Computed properties of CuZrP2 (P4/nmm)

The starting structure is a calculated one from the Alexandria database (agm002177741).

Method
Structure relaxed by r2SCAN in our DFT code. Relaxed separately: the hybrid HSE06 (our DFT code), PBEsol (VASP) and the machine-learned potential PET-OMat-S.

Computing times, on virtual CPUs of a shared AMD EPYC server
Method | k-points | One run
r2SCAN (our DFT code) | 11×11×5 | 43 s on 1 CPU
r2SCAN (GPAW) | 11×11×5 | not given
PBEsol (VASP) | 11×11×5 | not given
mBEEF (VASP) | 11×11×5 | not given
r2SCAN+D3(BJ)-ATM (our DFT code) | 11×11×5 | 55 s on 1 CPU
MN12-SX (VASP) | 10×10×4 | not given
HSE06 (our DFT code) | 9×9×4 | 52 s on 6 CPUs
PET-OMat-S | n/a | under 1 s on 1 CPU
One run is the wall time to compute the 8-atom cell from scratch, at fixed geometry with those k-points, plus any analysis of its bands, orbitals and charges, which differs between methods. MN12-SX (VASP) takes its exact exchange from every second k-point along each axis.

The formation energy's elemental references include orthorhombic P. HSE06 tends to make a metal's bands too wide and its moments too large, so a GGA is often nearer to measurement. The density of states is a broadened average over interpolated bands, and can be 20% or more from the value at the Fermi level itself. The k-mesh alone can make changes of about 3% in the density of states, so its trend here is hardly resolved.

Structure
{"space_group": "P4/nmm (No. 129, origin choice 1)", "abc_angstrom": [3.597, 3.597, 9.318], "angles": [90, 90, 90], "sites": [["P", "2b", 0, 0, 0.5], ["P", "2c", 0, 0.5, 0.1716], ["Cu", "2a", 0, 0, 0], ["Zr", "2c", 0.5, 0, 0.2827]]}

Properties
Property | r2SCAN | HSE06 | PBEsol | PET-OMat-S
Formation energy (eV/atom) | −0.854 | −0.879 | −0.865 | −0.810
Volume per atom (Å³) | 15.07 | 14.99 | 14.65 | 15.04
Bulk modulus (GPa) | n/a | 141 | 150 | 135
Density of states at E_F (states/eV per atom) | 0.31 | 0.26 | 0.33 | n/a
Shear modulus (GPa) | n/a | n/a | 71 | 71
Debye temperature from elasticity (K) | n/a | n/a | 463 | 463

It has no band gap in r2SCAN. It has none in MN12-SX or HSE06 either.

Stability
At 0 K, PBEsol finds no imaginary vibration at the zone centre.